Relaxed structures: Ca3NbN3

In Ca3NbN3, one N atom in 12 (6-fold site) was replaced by C or O. All runs used one cell of 28 atoms, in which the atoms and the lattice relaxed.

Ca3NbN3 (Cmcm), relaxed in r2SCAN+rVV10:
{"group": "Cmcm", "cell": {"a": 8.749, "b": 10.566, "c": 5.116}, "sites": [["Ca", "4c", 0, 0.107, 0.25], ["Ca", "8g", 0.2204, 0.3879, 0.25], ["N", "4c", 0, 0.1261, 0.75], ["N", "8g", 0.2044, 0.3821, 0.75], ["Nb", "4c", 0, 0.3092, 0.75]]}

C substituting for N (6-fold site) in Ca3NbN3 (Cmcm), 1 in 12, spin-polarized, relaxed in r2SCAN:
{"group": "Imm2", "cell": {"a": 8.881, "b": 10.157, "c": 10.714}, "sites": [["C", "2b", 0, 0.5, 0.8683], ["Ca", "2a", 0, 0, 0.1055], ["Ca", "2b", 0, 0.5, 0.1073], ["Ca", "4c", 0.2209, 0, 0.3865], ["Ca", "4c", 0.2225, 0.5, 0.39], ["Ca", "4d", 0, 0.2522, 0.8949], ["Ca", "8e", 0.2236, 0.2507, 0.6113], ["N", "2a", 0, 0, 0.873], ["N", "4c", 0.1994, 0, 0.6185], ["N", "4c", 0.2074, 0.5, 0.6169], ["N", "4d", 0, 0.2499, 0.1281], ["N", "8e", 0.1992, 0.2529, 0.3838], ["Nb", "2a", 0, 0, 0.6922], ["Nb", "2b", 0, 0.5, 0.6847], ["Nb", "4d", 0, 0.2509, 0.3095]]}

C substituting for N (6-fold site) in Ca3NbN3 (Cmcm), 1 in 12, spin-polarized, relaxed in PBEsol:
{"group": "Imm2", "cell": {"a": 8.805, "b": 10.085, "c": 10.621}, "sites": [["C", "2b", 0, 0.5, 0.8685], ["Ca", "2a", 0, 0, 0.1058], ["Ca", "2b", 0, 0.5, 0.1079], ["Ca", "4c", 0.2202, 0, 0.3862], ["Ca", "4c", 0.2219, 0.5, 0.3897], ["Ca", "4d", 0, 0.2526, 0.8943], ["Ca", "8e", 0.2229, 0.2507, 0.6116], ["N", "2a", 0, 0, 0.8729], ["N", "4c", 0.2011, 0, 0.6182], ["N", "4c", 0.2091, 0.5, 0.617], ["N", "4d", 0, 0.2499, 0.1282], ["N", "8e", 0.2008, 0.2528, 0.384], ["Nb", "2a", 0, 0, 0.6917], ["Nb", "2b", 0, 0.5, 0.6838], ["Nb", "4d", 0, 0.2508, 0.31]]}

C substituting for N (6-fold site) in Ca3NbN3 (Cmcm), 1 in 12, spin-polarized, relaxed in r2SCAN+rVV10:
{"group": "Imm2", "cell": {"a": 8.868, "b": 10.121, "c": 10.644}, "sites": [["C", "2b", 0, 0.5, 0.868], ["Ca", "2a", 0, 0, 0.1056], ["Ca", "2b", 0, 0.5, 0.1074], ["Ca", "4c", 0.2212, 0, 0.3857], ["Ca", "4c", 0.2228, 0.5, 0.3893], ["Ca", "4d", 0, 0.2521, 0.8948], ["Ca", "8e", 0.224, 0.2507, 0.6121], ["N", "2a", 0, 0, 0.8729], ["N", "4c", 0.2007, 0, 0.6188], ["N", "4c", 0.2087, 0.5, 0.6172], ["N", "4d", 0, 0.25, 0.1282], ["N", "8e", 0.2004, 0.2528, 0.3835], ["Nb", "2a", 0, 0, 0.6915], ["Nb", "2b", 0, 0.5, 0.6837], ["Nb", "4d", 0, 0.2508, 0.3102]]}

O substituting for N (6-fold site) in Ca3NbN3 (Cmcm), 1 in 12, spin-polarized, relaxed in r2SCAN:
{"group": "Imm2", "cell": {"a": 8.677, "b": 10.294, "c": 10.667}, "sites": [["Ca", "2a", 0, 0, 0.1075], ["Ca", "2b", 0, 0.5, 0.1106], ["Ca", "4c", 0.2169, 0.5, 0.3868], ["Ca", "4c", 0.2182, 0, 0.3922], ["Ca", "4d", 0, 0.246, 0.8931], ["Ca", "8e", 0.2179, 0.2495, 0.6105], ["N", "2a", 0, 0, 0.8738], ["N", "4c", 0.1972, 0.5, 0.614], ["N", "4c", 0.2053, 0, 0.6175], ["N", "4d", 0, 0.2492, 0.1252], ["N", "8e", 0.2055, 0.2465, 0.3819], ["Nb", "2a", 0, 0, 0.6917], ["Nb", "2b", 0, 0.5, 0.6926], ["Nb", "4d", 0, 0.2484, 0.3075], ["O", "2b", 0, 0.5, 0.8819]]}

O substituting for N (6-fold site) in Ca3NbN3 (Cmcm), 1 in 12, spin-polarized, relaxed in PBEsol:
{"group": "Imm2", "cell": {"a": 8.614, "b": 10.207, "c": 10.548}, "sites": [["Ca", "2a", 0, 0, 0.1071], ["Ca", "2b", 0, 0.5, 0.1102], ["Ca", "4c", 0.2174, 0.5, 0.3867], ["Ca", "4c", 0.2188, 0, 0.3913], ["Ca", "4d", 0, 0.2462, 0.8928], ["Ca", "8e", 0.2179, 0.2497, 0.611], ["N", "2a", 0, 0, 0.8738], ["N", "4c", 0.1997, 0.5, 0.6145], ["N", "4c", 0.2069, 0, 0.6171], ["N", "4d", 0, 0.2495, 0.1252], ["N", "8e", 0.2071, 0.2468, 0.3819], ["Nb", "2a", 0, 0, 0.6908], ["Nb", "2b", 0, 0.5, 0.6925], ["Nb", "4d", 0, 0.2486, 0.3083], ["O", "2b", 0, 0.5, 0.8822]]}
